Relaxed structures: GeSi5N8

In GeSi5N8, every Ge atom was replaced by Ti, Zr or Hf. Each began in the structure of GeSi5N8, and the atoms and the lattice relaxed within its symmetry.

TiSi5N8 (I-4), relaxed in PBE (Quantum ESPRESSO):
{"group": "I-4", "cell": {"a": 6.602, "c": 6.599}, "sites": [["N", "8g", 0.0339, 0.279, 0.5977], ["N", "8g", 0.0364, 0.2326, 0.164], ["Si", "2d", 0, 0.5, 0.75], ["Si", "8g", 0.1184, 0.7491, 0.3771], ["Ti", "2a", 0, 0, 0]]}

HfSi5N8 (I-4), held on the lattice of GeSi5N8, relaxed in PBE (Quantum ESPRESSO):
{"group": "I-4", "cell": {"a": 6.54, "c": 6.587}, "sites": [["Hf", "2a", 0, 0, 0], ["N", "8g", 0.0345, 0.2742, 0.6036], ["N", "8g", 0.0382, 0.2458, 0.1675], ["Si", "2d", 0, 0.5, 0.75], ["Si", "8g", 0.1111, 0.7477, 0.3788]]}
